Relaxed structures: CdHg6SeTe6

In CdHg6SeTe6, a fraction x of the Te atoms was replaced by S. Every composition used one cell of 14 atoms with 6 of these sites, and the atoms and the lattice relaxed.

CdHg6SeTe6 (Imm2), relaxed in PBEsol:
{"group": "Imm2", "cell": {"a": 4.568, "b": 31.924, "c": 6.44}, "sites": [["Cd", "2b", 0, 0.5, 0.0297], ["Hg", "4d", 0, 0.0672, 0.9979], ["Hg", "4d", 0, 0.2122, 0.9953], ["Hg", "4d", 0, 0.3579, 0.9933], ["Se", "2a", 0, 0, 0.7476], ["Te", "4d", 0, 0.14, 0.7484], ["Te", "4d", 0, 0.2854, 0.7489], ["Te", "4d", 0, 0.4315, 0.7525]]}

CdHg6SeTe6 (Imm2), relaxed in CAM-B3LYP:
{"group": "Imm2", "cell": {"a": 4.607, "b": 32.253, "c": 6.511}, "sites": [["Cd", "2b", 0, 0.5, 0.0276], ["Hg", "4d", 0, 0.0676, 0.998], ["Hg", "4d", 0, 0.2126, 0.9957], ["Hg", "4d", 0, 0.3578, 0.994], ["Se", "2a", 0, 0, 0.7489], ["Te", "4d", 0, 0.1403, 0.7485], ["Te", "4d", 0, 0.2856, 0.7484], ["Te", "4d", 0, 0.4313, 0.7521]]}

CdHg6SeTe6 (Imm2), relaxed in HSE06:
{"group": "Imm2", "cell": {"a": 4.604, "b": 32.199, "c": 6.499}, "sites": [["Cd", "2b", 0, 0.5, 0.9711], ["Hg", "4d", 0, 0.0674, 0.002], ["Hg", "4d", 0, 0.2123, 0.0044], ["Hg", "4d", 0, 0.3577, 0.0064], ["Se", "2a", 0, 0, 0.2508], ["Te", "4d", 0, 0.1402, 0.2517], ["Te", "4d", 0, 0.2854, 0.2515], ["Te", "4d", 0, 0.4312, 0.2479]]}

CdHg6SeTe4S2 (Cm), relaxed in PBEsol:
{"group": "Cm", "cell": {"a": 31.703, "b": 4.437, "c": 6.236, "beta": 101.26}, "sites": [["Cd", "2a", 0.4949, 0, 0.4813], ["Hg", "2a", 0.0669, 0, 0.0891], ["Hg", "2a", 0.1467, 0.5, 0.669], ["Hg", "2a", 0.2155, 0, 0.1884], ["Hg", "2a", 0.28, 0.5, 0.7963], ["Hg", "2a", 0.3655, 0, 0.382], ["Hg", "2a", 0.4299, 0.5, 0.8981], ["S", "2a", 0.2141, 0.5, 0.9691], ["S", "2a", 0.4323, 0, 0.6822], ["Se", "2a", 0.4952, 0.5, 0.2472], ["Te", "2a", 0.0687, 0.5, 0.8173], ["Te", "2a", 0.1443, 0, 0.3941], ["Te", "2a", 0.287, 0, 0.5324], ["Te", "2a", 0.3588, 0.5, 0.1034]]}

CdHg6SeTe4S2 (Cm), relaxed in CAM-B3LYP:
{"group": "Cm", "cell": {"a": 32.029, "b": 4.485, "c": 6.305, "beta": 101.27}, "sites": [["Cd", "2a", 0.0051, 0.5, 0.5175], ["Hg", "2a", 0.07, 0, 0.0955], ["Hg", "2a", 0.1351, 0.5, 0.6203], ["Hg", "2a", 0.2198, 0, 0.2058], ["Hg", "2a", 0.2847, 0.5, 0.8074], ["Hg", "2a", 0.3533, 0, 0.3339], ["Hg", "2a", 0.4327, 0.5, 0.9158], ["S", "2a", 0.0682, 0.5, 0.3189], ["S", "2a", 0.2857, 0, 0.0316], ["Se", "2a", 0.0041, 0, 0.7526], ["Te", "2a", 0.1411, 0, 0.8951], ["Te", "2a", 0.2133, 0.5, 0.4665], ["Te", "2a", 0.3559, 0.5, 0.6059], ["Te", "2a", 0.4311, 0, 0.1832]]}

CdHg6SeTe4S2 (Cm), relaxed in HSE06:
{"group": "Cm", "cell": {"a": 31.973, "b": 4.473, "c": 6.295, "beta": 101.28}, "sites": [["Cd", "2a", 0.0053, 0.5, 0.5183], ["Hg", "2a", 0.07, 0, 0.0986], ["Hg", "2a", 0.1348, 0.5, 0.619], ["Hg", "2a", 0.2199, 0, 0.2047], ["Hg", "2a", 0.2846, 0.5, 0.8095], ["Hg", "2a", 0.3531, 0, 0.332], ["Hg", "2a", 0.4329, 0.5, 0.9133], ["S", "2a", 0.0682, 0.5, 0.3184], ["S", "2a", 0.2857, 0, 0.0312], ["Se", "2a", 0.0044, 0, 0.7536], ["Te", "2a", 0.1411, 0, 0.8959], ["Te", "2a", 0.2132, 0.5, 0.467], ["Te", "2a", 0.3558, 0.5, 0.6057], ["Te", "2a", 0.4311, 0, 0.1828]]}

CdHg6SeTe2S4 (Cm), relaxed in PBEsol:
{"group": "Cm", "cell": {"a": 30.722, "b": 4.303, "c": 6.069, "beta": 101.33}, "sites": [["Cd", "2a", 0.4989, 0, 0.4993], ["Hg", "2a", 0.0754, 0, 0.0478], ["Hg", "2a", 0.1326, 0.5, 0.6035], ["Hg", "2a", 0.2157, 0, 0.2519], ["Hg", "2a", 0.2842, 0.5, 0.7821], ["Hg", "2a", 0.3577, 0, 0.3974], ["Hg", "2a", 0.4362, 0.5, 0.9191], ["S", "2a", 0.0682, 0.5, 0.8121], ["S", "2a", 0.14, 0, 0.3833], ["S", "2a", 0.2859, 0, 0.5476], ["S", "2a", 0.4317, 0, 0.6826], ["Se", "2a", 0.0052, 0, 0.2554], ["Te", "2a", 0.2078, 0.5, 0.9565], ["Te", "2a", 0.3605, 0.5, 0.1113]]}

CdHg6SeTe2S4 (Cm), relaxed in CAM-B3LYP:
{"group": "Cm", "cell": {"a": 31.072, "b": 4.353, "c": 6.134, "beta": 101.34}, "sites": [["Cd", "2a", 0.4995, 0, 0.5011], ["Hg", "2a", 0.0746, 0, 0.0534], ["Hg", "2a", 0.1339, 0.5, 0.6113], ["Hg", "2a", 0.215, 0, 0.2467], ["Hg", "2a", 0.2846, 0.5, 0.778], ["Hg", "2a", 0.358, 0, 0.3922], ["Hg", "2a", 0.4353, 0.5, 0.9197], ["S", "2a", 0.0687, 0.5, 0.8142], ["S", "2a", 0.1397, 0, 0.3857], ["S", "2a", 0.2858, 0, 0.543], ["S", "2a", 0.4318, 0, 0.682], ["Se", "2a", 0.0041, 0, 0.2546], ["Te", "2a", 0.2091, 0.5, 0.9577], ["Te", "2a", 0.36, 0.5, 0.1103]]}

CdHg6SeTe2S4 (Cm), relaxed in HSE06:
{"group": "Cm", "cell": {"a": 30.995, "b": 4.338, "c": 6.124, "beta": 101.35}, "sites": [["Cd", "2a", 0.4992, 0, 0.5004], ["Hg", "2a", 0.0751, 0, 0.0509], ["Hg", "2a", 0.1332, 0.5, 0.6073], ["Hg", "2a", 0.2154, 0, 0.2493], ["Hg", "2a", 0.2843, 0.5, 0.7799], ["Hg", "2a", 0.3578, 0, 0.3951], ["Hg", "2a", 0.4357, 0.5, 0.9195], ["S", "2a", 0.0687, 0.5, 0.8135], ["S", "2a", 0.1399, 0, 0.3847], ["S", "2a", 0.2858, 0, 0.5451], ["S", "2a", 0.4316, 0, 0.6824], ["Se", "2a", 0.0046, 0, 0.2538], ["Te", "2a", 0.2085, 0.5, 0.9571], ["Te", "2a", 0.3602, 0.5, 0.1109]]}

CdHg6SeTeS5 (Cm), relaxed in PBEsol:
{"group": "Cm", "cell": {"a": 30.271, "b": 4.238, "c": 5.985, "beta": 101.35}, "sites": [["Cd", "2a", 0.4971, 0, 0.5084], ["Hg", "2a", 0.0729, 0, 0.0593], ["Hg", "2a", 0.1354, 0.5, 0.6242], ["Hg", "2a", 0.216, 0, 0.2648], ["Hg", "2a", 0.2918, 0.5, 0.7857], ["Hg", "2a", 0.3582, 0, 0.3436], ["Hg", "2a", 0.429, 0.5, 0.9167], ["S", "2a", 0.0679, 0.5, 0.817], ["S", "2a", 0.1401, 0, 0.3898], ["S", "2a", 0.2906, 0, 0.5427], ["S", "2a", 0.3602, 0.5, 0.1088], ["S", "2a", 0.4269, 0, 0.6755], ["Se", "2a", 0.0003, 0, 0.2521], ["Te", "2a", 0.2136, 0.5, 0.9615]]}

CdHg6SeTeS5 (Cm), relaxed in CAM-B3LYP:
{"group": "Cm", "cell": {"a": 30.601, "b": 4.287, "c": 6.049, "beta": 101.38}, "sites": [["Cd", "2a", 0.4977, 0, 0.5075], ["Hg", "2a", 0.0726, 0, 0.0612], ["Hg", "2a", 0.1362, 0.5, 0.6271], ["Hg", "2a", 0.2156, 0, 0.2583], ["Hg", "2a", 0.2914, 0.5, 0.7851], ["Hg", "2a", 0.3581, 0, 0.3458], ["Hg", "2a", 0.4287, 0.5, 0.9174], ["S", "2a", 0.0683, 0.5, 0.8174], ["S", "2a", 0.14, 0, 0.3904], ["S", "2a", 0.2902, 0, 0.5417], ["S", "2a", 0.3599, 0.5, 0.1089], ["S", "2a", 0.4274, 0, 0.6753], ["Se", "2a", 0.5, 0.5, 0.2512], ["Te", "2a", 0.2139, 0.5, 0.9627]]}

CdHg6SeTeS5 (Cm), relaxed in HSE06:
{"group": "Cm", "cell": {"a": 30.53, "b": 4.273, "c": 6.038, "beta": 101.37}, "sites": [["Cd", "2a", 0.4974, 0, 0.5081], ["Hg", "2a", 0.0728, 0, 0.0604], ["Hg", "2a", 0.1358, 0.5, 0.6256], ["Hg", "2a", 0.2158, 0, 0.2618], ["Hg", "2a", 0.2917, 0.5, 0.7854], ["Hg", "2a", 0.3581, 0, 0.3448], ["Hg", "2a", 0.4287, 0.5, 0.9171], ["S", "2a", 0.0683, 0.5, 0.8175], ["S", "2a", 0.1401, 0, 0.3902], ["S", "2a", 0.2903, 0, 0.5421], ["S", "2a", 0.36, 0.5, 0.1089], ["S", "2a", 0.427, 0, 0.6754], ["Se", "2a", 0.0001, 0, 0.2505], ["Te", "2a", 0.2138, 0.5, 0.962]]}

CdHg6SeS6 (Imm2), relaxed in PBEsol:
{"group": "Imm2", "cell": {"a": 4.178, "b": 29.223, "c": 5.9}, "sites": [["Cd", "2b", 0, 0.5, 0.0214], ["Hg", "4d", 0, 0.0744, 0.9988], ["Hg", "4d", 0, 0.2157, 0.9945], ["Hg", "4d", 0, 0.3573, 0.9953], ["S", "4d", 0, 0.1448, 0.2493], ["S", "4d", 0, 0.286, 0.248], ["S", "4d", 0, 0.4272, 0.2513], ["Se", "2a", 0, 0, 0.2542]]}

CdHg6SeS6 (Imm2), relaxed in CAM-B3LYP:
{"group": "Imm2", "cell": {"a": 4.221, "b": 29.549, "c": 5.968}, "sites": [["Cd", "2b", 0, 0.5, 0.9814], ["Hg", "4d", 0, 0.074, 0.0014], ["Hg", "4d", 0, 0.2154, 0.0044], ["Hg", "4d", 0, 0.3571, 0.0037], ["S", "4d", 0, 0.1445, 0.7506], ["S", "4d", 0, 0.2859, 0.7515], ["S", "4d", 0, 0.4274, 0.7495], ["Se", "2a", 0, 0, 0.7464]]}

CdHg6SeS6 (Imm2), relaxed in HSE06:
{"group": "Imm2", "cell": {"a": 4.211, "b": 29.47, "c": 5.949}, "sites": [["Cd", "2b", 0, 0.5, 0.98], ["Hg", "4d", 0, 0.0743, 0.0013], ["Hg", "4d", 0, 0.2155, 0.0049], ["Hg", "4d", 0, 0.3571, 0.0041], ["S", "4d", 0, 0.1447, 0.7505], ["S", "4d", 0, 0.2859, 0.7516], ["S", "4d", 0, 0.4271, 0.749], ["Se", "2a", 0, 0, 0.7473]]}
